Relaxed structures: MnCoAs

In MnCoAs, every Co atom was replaced by Ni or Cu. Each began in the structure of MnCoAs, and the atoms and the lattice relaxed within its symmetry.

MnCuAs (Pmm2), spin-polarized, relaxed in PBEsol (VASP):
{"group": "Pmm2", "cell": {"a": 3.625, "b": 3.742, "c": 6.041}, "sites": [["As", "1b", 0, 0.5, 0.2736], ["As", "1c", 0.5, 0, 0.7211], ["Cu", "1a", 0, 0, 0.0053], ["Cu", "1c", 0.5, 0, 0.3208], ["Mn", "1b", 0, 0.5, 0.6783], ["Mn", "1d", 0.5, 0.5, 0.0008]]}
